Relaxed structures from a DFT study of La on Al's site in AlAs (F-43m); neutral

They can include metastable forms, forms that only their symmetry keeps from distorting, and reference structures, such as a clean host or a free molecule. Many lattices were held, and may come from another functional.

A supercell with the defect (31 Al, 32 As and 1 La atoms), relaxed in r2SCAN:
64
Lattice="0 11.3537 0 -11.3537 0 0 0 0 11.3537" pbc="T T T"
Al -8.44 2.878 0.026
Al -2.882 2.88 0.006
Al -11.337 5.658 0.017
Al -5.662 5.661 0.016
Al -8.442 8.44 0.007
Al -2.879 8.439 0.026
La -11.342 11.343 0.012
Al -5.66 11.335 0.017
As -4.237 1.4 1.435
As -1.402 4.235 1.435
As -7.045 4.274 1.445
As -4.275 7.044 1.445
As -9.918 7.081 1.435
As -7.083 9.916 1.435
As -9.704 1.614 1.649
As -1.615 9.704 1.647
Al -5.656 2.822 2.856
Al -11.327 2.878 2.913
Al -8.496 5.662 2.857
Al -2.824 5.654 2.856
Al -11.346 8.44 2.911
Al -5.664 8.495 2.857
Al -8.441 11.345 2.912
Al -2.879 11.326 2.912
As -7.047 1.411 4.306
As -1.401 1.4 4.271
As -4.241 4.239 4.274
As -9.909 4.274 4.308
As -1.413 7.046 4.306
As -7.079 7.077 4.275
As -9.918 9.916 4.271
As -4.275 9.907 4.308
Al -8.497 2.822 5.697
Al -2.824 2.822 5.689
Al -11.338 5.661 5.692
Al -5.66 5.658 5.694
Al -8.496 8.495 5.689
Al -2.824 8.495 5.697
Al -11.337 11.335 5.693
Al -5.662 11.336 5.692
As -9.919 1.4 7.116
As -4.277 1.411 7.077
As -7.079 4.239 7.112
As -1.413 4.275 7.076
As -9.908 7.044 7.079
As -4.241 7.078 7.112
As -7.046 9.907 7.079
As -1.402 9.917 7.116
Al -5.665 2.822 8.53
Al -11.347 2.88 8.471
Al -8.497 5.654 8.53
Al -2.824 5.663 8.53
Al -11.327 8.439 8.475
Al -5.656 8.496 8.529
Al -8.441 11.326 8.475
Al -2.882 11.345 8.472
As -1.622 1.62 9.731
As -9.706 9.704 9.739
As -4.277 4.275 9.941
As -7.047 7.046 9.94
As -7.083 1.4 9.952
As -9.919 4.235 9.952
As -1.401 7.081 9.952
As -4.237 9.917 9.952

A supercell with the defect (107 Al, 108 As and 1 La atoms), relaxed in r2SCAN:
216
Lattice="0 17.0306 0 -17.0306 0 0 0 0 17.0306" pbc="T T T"
Al -11.352 0 0
Al -5.678 0 0
La 0 0 0
Al -8.515 2.841 0
Al -14.123 2.908 0.014
Al -5.709 5.709 0.004
Al 0 5.678 0
Al -14.19 8.515 0
Al -8.515 8.515 0
Al -2.841 8.515 0
Al -11.321 11.321 0.004
Al 0 11.352 0
Al -2.908 14.123 0.014
Al -8.515 14.19 0
As -9.934 1.42 1.42
As -4.254 1.419 1.419
As -12.717 4.313 1.428
As -7.1 4.261 1.422
As -1.419 4.254 1.419
As -15.611 7.096 1.42
As -9.919 7.111 1.428
As -4.261 7.1 1.422
As -12.77 9.931 1.422
As -7.111 9.919 1.428
As -1.42 9.934 1.42
As -4.314 12.717 1.428
As -15.612 12.776 1.419
As -9.931 12.77 1.422
As -12.776 15.612 1.419
As -7.097 15.611 1.42
As -15.39 1.641 1.641
As -1.641 15.389 1.641
Al -8.515 0 2.841
Al -11.342 2.845 2.845
Al -5.679 2.839 2.839
Al -14.185 5.689 2.845
Al -8.513 5.68 2.844
Al -2.839 5.679 2.839
Al -11.351 8.517 2.844
Al -5.679 8.513 2.844
Al 0 8.515 2.841
Al -2.845 11.342 2.845
Al -14.191 11.352 2.839
Al -8.517 11.351 2.844
Al -11.352 14.192 2.839
Al -5.689 14.186 2.845
Al -14.123 0.014 2.907
Al -17.017 2.908 2.907
Al -0.014 14.123 2.907
Al -2.908 17.017 2.907
As -12.717 1.428 4.314
As -7.1 1.422 4.261
As -1.419 1.419 4.254
As -15.603 4.313 4.314
As -9.929 4.264 4.265
As -4.258 4.257 4.258
As -12.766 7.102 4.265
As -7.096 7.096 4.262
As -1.422 7.1 4.261
As -15.608 9.931 4.261
As -9.935 9.935 4.262
As -4.265 9.929 4.265
As -1.428 12.717 4.314
As -12.773 12.773 4.258
As -7.102 12.766 4.265
As -15.612 15.612 4.254
As -9.931 15.608 4.261
As -4.314 15.603 4.314
Al -5.709 0.004 5.709
Al 0 0 5.678
Al -14.185 2.845 5.689
Al -8.513 2.844 5.679
Al -2.839 2.839 5.679
Al -11.35 5.68 5.68
Al -5.677 5.677 5.677
Al -0.004 5.709 5.709
Al -14.187 8.517 5.679
Al -8.515 8.515 5.679
Al -2.844 8.513 5.679
Al -17.027 11.321 5.709
Al -11.353 11.354 5.677
Al -5.68 11.351 5.68
Al -14.191 14.192 5.679
Al -8.517 14.187 5.679
Al -2.845 14.186 5.689
Al -11.321 17.027 5.709
As -15.611 1.42 7.097
As -9.919 1.427 7.111
As -4.261 1.422 7.1
As -12.766 4.264 7.102
As -7.096 4.262 7.096
As -1.422 4.261 7.1
As -15.603 7.111 7.111
As -9.933 7.098 7.098
As -4.262 7.096 7.096
As -12.769 9.935 7.096
As -7.098 9.933 7.098
As -1.428 9.919 7.111
As -15.608 12.77 7.1
As -9.935 12.768 7.096
As -4.265 12.766 7.102
As -12.77 15.608 7.1
As -7.111 15.603 7.111
As -1.42 15.611 7.097
Al -14.19 0 8.515
Al -8.515 0 8.515
Al -2.841 0 8.515
Al -11.351 2.844 8.517
Al -5.679 2.844 8.513
Al 0 2.841 8.515
Al -14.187 5.68 8.517
Al -8.515 5.679 8.515
Al -2.844 5.68 8.513
Al -11.352 8.515 8.515
Al -5.679 8.515 8.515
Al 0 8.515 8.515
Al -14.187 11.351 8.513
Al -8.515 11.352 8.515
Al -2.844 11.351 8.517
Al -11.351 14.187 8.513
Al -5.679 14.187 8.517
Al 0 14.19 8.515
As -12.77 1.422 9.931
As -7.111 1.427 9.919
As -1.42 1.42 9.934
As -15.608 4.261 9.931
As -9.935 4.262 9.935
As -4.265 4.264 9.929
As -12.769 7.096 9.935
As -7.098 7.098 9.933
As -1.428 7.111 9.919
As -15.603 9.919 9.919
As -9.933 9.933 9.933
As -4.262 9.935 9.935
As -12.766 12.766 9.929
As -7.096 12.768 9.935
As -1.422 12.77 9.931
As -15.611 15.611 9.934
As -9.919 15.603 9.919
As -4.261 15.608 9.931
Al -11.321 0.004 11.321
Al -2.845 2.845 11.342
Al -17.027 5.709 11.321
Al -0.004 11.321 11.321
Al -14.185 14.186 11.342
Al -5.709 17.027 11.321
Al 0 0 11.352
Al -14.191 2.839 11.352
Al -8.517 2.844 11.351
Al -11.353 5.677 11.353
Al -5.68 5.68 11.35
Al -14.187 8.513 11.351
Al -8.515 8.515 11.352
Al -2.844 8.517 11.351
Al -11.35 11.351 11.35
Al -5.677 11.354 11.353
Al -8.513 14.187 11.351
Al -2.839 14.192 11.352
As -4.314 1.428 12.717
As -1.428 4.313 12.717
As -15.603 12.717 12.717
As -12.717 15.603 12.717
As -15.612 1.419 12.776
As -9.931 1.422 12.77
As -12.773 4.257 12.773
As -7.102 4.264 12.766
As -15.608 7.1 12.77
As -9.935 7.096 12.769
As -4.265 7.102 12.766
As -12.766 9.929 12.766
As -7.096 9.935 12.769
As -1.422 9.931 12.77
As -9.929 12.766 12.766
As -4.258 12.773 12.773
As -7.1 15.608 12.77
As -1.419 15.612 12.776
Al -2.908 0.014 14.123
Al -0.014 2.908 14.123
Al -17.017 14.123 14.123
Al -14.123 17.017 14.123
Al -8.515 0 14.19
Al -11.352 2.839 14.191
Al -5.689 2.845 14.185
Al -14.191 5.679 14.191
Al -8.517 5.68 14.187
Al -2.845 5.689 14.185
Al -11.351 8.513 14.187
Al -5.679 8.517 14.187
Al 0 8.515 14.19
Al -14.185 11.342 14.185
Al -8.513 11.351 14.187
Al -2.839 11.352 14.191
Al -11.342 14.186 14.185
Al -5.679 14.192 14.191
As -1.641 1.641 15.39
As -15.39 15.389 15.39
As -12.776 1.419 15.612
As -7.097 1.42 15.611
As -15.612 4.254 15.612
As -9.931 4.261 15.609
As -4.314 4.313 15.603
As -12.77 7.1 15.609
As -7.111 7.111 15.603
As -1.42 7.096 15.611
As -15.611 9.934 15.611
As -9.919 9.919 15.603
As -4.261 9.931 15.609
As -12.717 12.717 15.603
As -7.1 12.77 15.609
As -1.419 12.776 15.612
As -9.934 15.611 15.611
As -4.254 15.612 15.612
Al -2.908 2.908 17.017
Al -11.321 5.709 17.027
Al -5.709 11.321 17.027
Al -14.123 14.123 17.017

A supercell with the defect (31 Al, 32 As and 1 La atoms), relaxed in HSE06 with r2SCAN's correction to the forces for the k-mesh:
64
Lattice="0 11.3524 0 -11.3524 0 0 0 0 11.3524" pbc="T T T"
Al -8.453 2.895 0.007
Al -2.894 8.454 0.006
As -4.252 1.416 1.417
As -7.06 4.289 1.427
As -1.417 4.251 1.417
As -9.932 7.095 1.417
As -4.289 7.06 1.427
As -7.097 9.931 1.417
As -9.719 1.629 1.631
As -1.629 9.719 1.629
Al -5.67 2.838 2.837
Al -8.51 5.678 2.838
Al -2.837 5.671 2.837
Al -5.677 8.511 2.838
Al -8.454 0.007 2.894
Al -11.341 2.895 2.895
Al -0.006 8.455 2.893
Al -2.894 11.342 2.894
As -7.061 1.427 4.288
As -1.416 1.415 4.253
As -9.922 4.289 4.29
As -4.255 4.255 4.256
As -7.093 7.092 4.256
As -1.428 7.061 4.287
As -9.932 9.931 4.253
As -4.289 9.922 4.289
Al -5.675 -0.001 5.672
Al -8.511 2.838 5.678
Al -2.837 2.838 5.669
Al -11.351 5.677 5.672
Al -5.673 5.674 5.674
Al -8.51 8.511 5.67
Al -2.838 8.512 5.678
Al -11.349 11.35 5.674
As -9.933 1.416 7.098
As -4.291 1.427 7.058
As -7.094 4.254 7.094
As -1.428 4.291 7.058
As -9.922 7.059 7.06
As -4.255 7.093 7.094
As -7.06 9.922 7.06
As -1.417 9.931 7.097
Al -2.897 0.008 8.451
Al -5.678 2.838 8.51
Al -0.007 2.897 8.451
Al -8.511 5.67 8.51
Al -2.837 5.679 8.51
Al -11.341 8.454 8.454
Al -5.67 8.512 8.51
Al -8.453 11.342 8.454
As -1.637 1.635 9.713
As -9.721 9.719 9.721
As -7.097 1.415 9.933
As -9.933 4.25 9.933
As -4.292 4.29 9.921
As -7.062 7.061 9.921
As -1.416 7.095 9.933
As -4.252 9.932 9.932
La -0.002 0.006 11.345
Al -2.897 2.897 11.34
Al -5.675 5.677 11.35
Al -8.454 8.455 11.341
Al -11.349 5.674 11.35
Al -5.673 11.35 11.35

A supercell with the defect (31 Al, 32 As and 1 La atoms), relaxed in PBEsol with r2SCAN's correction to the forces for the k-mesh:
64
Lattice="0 11.3638 0 -11.3638 0 0 0 0 11.3638" pbc="T T T"
Al -8.461 2.898 0.014
Al 0 5.676 0.002
Al -2.883 8.476 0.007
Al -5.683 11.359 0.001
As -4.261 1.414 1.422
As -7.062 4.297 1.43
As -1.421 4.251 1.421
As -9.945 7.097 1.423
As -4.283 7.076 1.429
As -7.107 9.938 1.422
As -9.728 1.632 1.647
As -1.583 9.777 1.583
Al -5.678 2.84 2.842
Al -8.519 5.681 2.843
Al -2.842 5.677 2.841
Al -5.682 8.518 2.842
Al -11.361 2.895 2.904
Al -0.005 8.478 2.882
Al -8.465 11.362 2.903
Al -2.882 11.354 2.884
As -7.071 1.427 4.295
As -1.421 1.414 4.263
As -9.934 4.29 4.297
As -4.261 4.258 4.262
As -7.1 7.098 4.263
As -1.43 7.078 4.281
As -9.945 9.937 4.263
As -4.283 9.931 4.283
Al -8.523 2.837 5.689
Al -2.842 2.839 5.679
Al -5.681 5.678 5.683
Al 0.001 5.69 5.67
Al -8.52 8.517 5.679
Al -2.841 8.519 5.683
Al -5.675 11.361 5.67
Al 0 11.359 5.684
As -9.947 1.413 7.112
As -4.299 1.426 7.067
As -7.104 4.256 7.104
As -1.43 4.3 7.06
As -9.934 7.063 7.07
As -4.261 7.099 7.102
As -7.063 9.93 7.063
As -1.421 9.938 7.108
Al -5.689 2.836 8.523
Al -0.014 2.901 8.459
Al -8.524 5.671 8.523
Al -2.842 5.682 8.52
Al -11.361 8.456 8.465
Al -5.678 8.518 8.52
Al -8.461 11.347 8.462
Al -2.907 11.362 8.461
As -1.657 1.641 9.718
As -9.728 9.713 9.729
As -7.11 1.412 9.948
As -9.948 4.248 9.948
As -4.299 4.293 9.933
As -7.072 7.065 9.932
As -1.421 7.097 9.947
As -4.262 9.938 9.946
La -11.322 0.054 11.307
Al -2.907 2.899 11.36
Al -5.675 5.689 11.361
Al -8.465 8.457 11.362

A supercell with the defect (31 Al, 32 As and 1 La atoms), relaxed in PBEsol with r2SCAN's correction to the forces for the k-mesh:
64
Lattice="0 11.3638 0 -11.3638 0 0 0 0 11.3638" pbc="T T T"
Al -5.681 0 0
La 0 0 0
Al -8.465 2.899 0.006
Al -5.681 5.682 0
Al 0 5.682 0
Al -2.898 8.466 0.006
As -4.258 1.419 1.42
As -7.07 4.294 1.431
As -1.42 4.257 1.42
As -9.945 7.105 1.42
As -4.295 7.069 1.431
As -7.106 9.944 1.42
As -9.735 1.629 1.63
As -1.63 9.734 1.63
Al -5.678 2.842 2.842
Al -8.521 5.686 2.842
Al -2.842 5.679 2.842
Al -5.685 8.522 2.842
Al -8.465 0.007 2.898
Al -11.357 2.899 2.898
Al -0.006 8.466 2.898
Al -2.898 11.358 2.898
As -7.07 1.43 4.295
As -1.42 1.419 4.258
As -9.934 4.294 4.295
As -4.262 4.261 4.262
As -7.103 7.102 4.262
As -1.431 7.069 4.295
As -9.945 9.944 4.258
As -4.295 9.933 4.295
Al -5.681 0 5.681
Al 0 0 5.681
Al -8.521 2.842 5.685
Al -2.842 2.842 5.678
Al -5.681 5.682 5.681
Al 0 5.682 5.681
Al -8.521 8.522 5.678
Al -2.842 8.522 5.685
As -9.945 1.419 7.106
As -4.295 1.43 7.07
As -7.103 4.261 7.103
As -1.431 4.294 7.07
As -9.934 7.069 7.07
As -4.262 7.102 7.103
As -7.07 9.933 7.07
As -1.42 9.944 7.106
Al -2.898 0.007 8.465
Al -5.685 2.842 8.521
Al -0.006 2.899 8.465
Al -8.521 5.679 8.521
Al -2.842 5.686 8.521
Al -11.357 8.466 8.465
Al -5.678 8.522 8.521
Al -8.465 11.358 8.465
As -1.63 1.629 9.735
As -9.735 9.734 9.735
As -7.106 1.419 9.945
As -9.945 4.257 9.945
As -4.295 4.294 9.934
As -7.07 7.069 9.934
As -1.42 7.105 9.945
As -4.258 9.944 9.945
Al -2.898 2.899 11.357
Al -8.465 8.466 11.357
